Trigonal HgZrNSb from first principles

HgZrNSb was derived from HgTiNSb (P3m1; itself made from InN by substitution) by replacing Ti by Zr.

How was it computed?
GPAW relaxed the cell in PBE, with GPAW's PBE PAW data sets, plane waves to 850 eV, Gaussian smearing of 0.1 eV. That geometry also served for MS2 (VASP). A copy was also relaxed with the machine-learned potential PET-MAD-S 1.6.

Computing times, on virtual CPUs of a shared server
Method | k-points | One run
PBE (GPAW) | 9×9×6 | 3.1 min on 2 CPUs
MS2 (VASP) | 9×9×6 | not given
PET-MAD-S 1.6 | n/a | under 1 s on 1 CPU
One run is the wall time to compute the 4-atom cell from scratch, at fixed geometry with those k-points, plus any analysis of its bands, orbitals and charges, which differs between methods.

A machine-learned potential finds that this structure, once disturbed, distorts and gains at least 412 meV per atom. The density of states is a broadened average over interpolated bands, and can be 20% or more from the value at the Fermi level itself. The orbitals' densities at the program's own Fermi level add up to more than the PBE density of states. Two such values in three are over 10% too low, and some by half. The Fermi velocity is from interpolated bands, which at times puts it 10 to 20% too low.

Where are the atoms?
{"space_group": "P3m1 (No. 156)", "abc_angstrom": [4.61, 4.61, 5.853], "angles": [90, 90, 120], "sites": [["N", "1b", 0.3333, 0.6667, 0.8934], ["Zr", "1b", 0.3333, 0.6667, 0.5751], ["Sb", "1a", 0, 0, 0.3867], ["Hg", "1a", 0, 0, 0.9048]]}

What is known of its stability?
At 0 K, PET-MAD-S 1.6 finds almost no stiffness against one strain. In PBE it is unstable against its elements.

What does the calculation predict?
Formation energy (eV/atom): PBE gives 0.158, PET-MAD-S 1.6 gives 0.100
Volume per atom (Å³): PBE gives 26.94, PET-MAD-S 1.6 gives 24.92
Density of states at E_F (states/eV per atom): PBE gives 0.17, MS2 gives 0.17
Mean Fermi velocity (10⁵ m/s): PBE gives 2.7, MS2 gives 3.2

It has no band gap in PBE.